Relaxed structures: InGa5As6

In InGa5As6, one Ga atom in 10 (site 1 of 3) was replaced by Al, Si or Fe. All runs used one cell of 24 atoms, in which the atoms and the lattice relaxed.

Al substituting for Ga (site 1 of 3) in InGa5As6 (Pmm2), 1 in 10, relaxed in PBEsol (GPAW):
{"group": "Amm2", "cell": {"a": 12.224, "b": 8.13, "c": 11.494}, "sites": [["Al", "2a", 0, 0, 0.5011], ["As", "2b", 0.5, 0, 0.1102], ["As", "2b", 0.5, 0, 0.6102], ["As", "4c", 0.164, 0, 0.6272], ["As", "4c", 0.1642, 0, 0.1275], ["As", "4d", 0, 0.2495, 0.3777], ["As", "8f", 0.3237, 0.25, 0.3781], ["Ga", "2a", 0, 0, 0.0008], ["Ga", "4c", 0.3271, 0, 0.9996], ["Ga", "4c", 0.3272, 0, 0.4997], ["Ga", "8f", 0.1625, 0.2498, 0.7507], ["In", "4e", 0.5, 0.25, 0.2496]]}

Si substituting for Ga (site 1 of 3) in InGa5As6 (Pmm2), 1 in 10, relaxed in PBEsol (GPAW):
{"group": "Amm2", "cell": {"a": 12.292, "b": 8.165, "c": 11.431}, "sites": [["As", "2b", 0.5, 0, 0.11], ["As", "2b", 0.5, 0, 0.6069], ["As", "4c", 0.1584, 0, 0.6262], ["As", "4c", 0.1648, 0, 0.1275], ["As", "4d", 0, 0.2456, 0.3828], ["As", "8f", 0.3235, 0.2487, 0.8766], ["Ga", "2a", 0, 0, 0.0044], ["Ga", "4c", 0.3254, 0, 0.4979], ["Ga", "4c", 0.3278, 0, 0.9992], ["Ga", "8f", 0.1612, 0.2472, 0.2517], ["In", "4e", 0.5, 0.2485, 0.7481], ["Si", "2a", 0, 0, 0.5021]]}

Fe substituting for Ga (site 1 of 3) in InGa5As6 (Pmm2), 1 in 10, spin-polarized, relaxed in PBEsol (GPAW):
{"group": "Amm2", "cell": {"a": 12.171, "b": 8.091, "c": 11.492}, "sites": [["As", "2b", 0.5, 0, 0.11], ["As", "2b", 0.5, 0, 0.61], ["As", "4c", 0.1571, 0, 0.6241], ["As", "4c", 0.1635, 0, 0.1273], ["As", "4d", 0, 0.2399, 0.3816], ["As", "8f", 0.3228, 0.2499, 0.378], ["Fe", "2a", 0, 0, 0.5013], ["Ga", "2a", 0, 0, 0.9983], ["Ga", "4c", 0.3247, 0, 0.5008], ["Ga", "4c", 0.3265, 0, 0.9998], ["Ga", "8f", 0.1605, 0.2489, 0.7503], ["In", "4e", 0.5, 0.2497, 0.2503]]}
